Orthorhombic CuZn2Ga from first principles

CuZn2Ga was derived from CuZn2Al (Pmm2) by replacing Al by Ga.

How was it computed?
Structure relaxed by r2SCAN in our DFT code. Relaxed separately: the hybrid HSE06 (our DFT code).

Computing times, on virtual CPUs of a shared AMD EPYC server
Method | k-points | One run
r2SCAN (our DFT code) | 15×10×9 | 70 s on 1 CPU
OFR2 (VASP) | 15×10×9 | not given
r2SCAN+SOC (our DFT code) | 15×10×9 | 92 s on 2 CPUs
HSE12s (our DFT code) | 12×8×7 | 56 s on 4 CPUs
HSE06 (our DFT code) | 12×8×7 | 52 s on 4 CPUs
One run is the wall time to compute the 4-atom cell from scratch, at fixed geometry with those k-points, plus any analysis of its bands, orbitals and charges, which differs between methods.

The plasma energy is the unscreened one, from the bands' slopes on the Fermi surface, which was sampled on a fine grid of its own, and not on the k-mesh. It is not the plasmon's energy, which is shifted by transitions between bands. Among metals that have been measured, Drude fits to optical data mostly come within 10% of such values for simple and noble metals. They are up to about 40% lower for transition metals and their compounds, and lower still for strongly correlated ones. The mean over directions is a root mean square. The resistivity is only the part that phonons cause in a perfect, ordered crystal, by the Boltzmann equation with harmonic phonons and no thermal expansion. In tests, half of 74 compounds measured 1.1 to 2 times r2SCAN's value, or 1.2 to 2.1 times PBEsol's, in part from their defects. A quarter measured more, carbides often several times as much, and a few about a third less than was computed. The mean over directions is the inverse of the mean conductivity, and is near a polycrystal's value. HSE06 tends to make a metal's bands too wide and its moments too large, so a GGA is often nearer to measurement.

Where are the atoms?
The crystal is orthorhombic, Pmm2 (No. 25), with a = 2.762 Å, b = 4.155 Å, c = 4.821 Å. Its sites are Ga 1d (1/2, 1/2, 0.850); Cu 1a (0, 0, 0.008); Zn 1b (0, 1/2, 0.335), 1c (1/2, 0, 0.499).

What does the calculation predict?
Property | Method and value
Formation energy (eV/atom) | r2SCAN gives 0.006, HSE06 gives −0.027
Volume per atom (Å³) | r2SCAN gives 13.83, HSE06 gives 14.41
Resistivity from phonons at 300 K (mean over directions), in μΩ cm | r2SCAN gives 8.46
Drude plasma energy (mean over directions), in eV | r2SCAN gives 7.40

It has no band gap in r2SCAN. It has none in HSE12s or HSE06 either.

What is known of its stability?
At 0 K, r2SCAN finds no imaginary vibration in a supercell of 180 atoms.